Tetragonal Fe3Ru4Si from first principles

This crystal was derived from Fe3Co4Si (I4/mmm) by replacing Co by Ir, then replacing Ir by Ru.

Method
Structure relaxed by r2SCAN in a DFT program. Relaxed separately: the hybrid HSE06, PBEsol and the machine-learned potential PET-OMat-S.

Computing times, on virtual CPUs of a shared AMD EPYC server
Method | k-points | One run
r2SCAN | 8×8×3 | 2.1 min on 2 CPUs
PBEsol | 8×8×3 | 97 s on 1 CPU
r2SCAN (second run) | 8×8×3 | 58 s on 2 CPUs
HSE06 | 8×8×3 | 76 s on 16 CPUs
HISS | 8×8×3 | 85 s on 16 CPUs
PET-OMat-S | n/a | under 1 s on 1 CPU
PBEsol+DMFT (w2dynamics) | 10×10×10 | not given
One run is the wall time to compute the 16-atom cell from scratch, at fixed geometry with those k-points, plus any analysis of its bands, orbitals and charges, which differs between methods. DMFT's k-points and times are for primitive cells, which can have fewer atoms, and one run covers its bands and all the iterations of its loop.

The cell's proportions changed by 24% as it relaxed. r2SCAN tends to overstate a metal's moments. HSE06 tends to make a metal's bands too wide and its moments too large, so a GGA is often nearer to measurement. The density of states is a broadened average over interpolated bands, and can be 20% or more from the value at the Fermi level itself. Bulk Fe3Ru4Si was computed with one antiparallel order, which can lower its symmetry. At its relaxed geometry under PBEsol, the parallel order ends about 35 meV per magnetic atom higher, and no other order was tried.

Structure
Tetragonal, I4/mmm (No. 139), with a = 4.166 Å, c = 11.797 Å
Si 2b (0, 0, 1/2)
Fe 2a (0, 0, 0), 4e (0, 0, 0.2485)
Ru 8g (0, 1/2, 0.1213)

Stability
At 0 K, PET-OMat-S finds no imaginary vibration in a supercell of 64 atoms.

Properties
Formation energy (eV/atom): r2SCAN gives −0.191, HSE06 gives −0.346, PBEsol gives −0.099, PET-OMat-S gives −0.090
Volume per atom (Å³): r2SCAN gives 12.80, HSE06 gives 12.91, PBEsol gives 12.44, PET-OMat-S gives 12.94
Bulk modulus (GPa): PET-OMat-S gives 197
Density of states within 0.4 eV of E_F (states/eV per atom): r2SCAN gives 0.75, HSE06 gives 0.52, PBEsol gives 0.86

It has no band gap in r2SCAN, and the states at the Fermi level are mainly Ru d and Fe d. It has none in HSE06 or HISS either. Dynamical mean-field theory (PBEsol+DMFT in w2dynamics; U = 6.6 eV and J = 0.82 eV on Fe d; U = 4.7 eV and J = 0.62 eV on Ru d) describes the paramagnet at 600 K. Such results depend on U and J. The paramagnet is a bad metal, in which d electrons of Fe scatter too strongly to form quasiparticles, so it has no mass enhancement. It has unscreened d moments of up to 2.5 μB.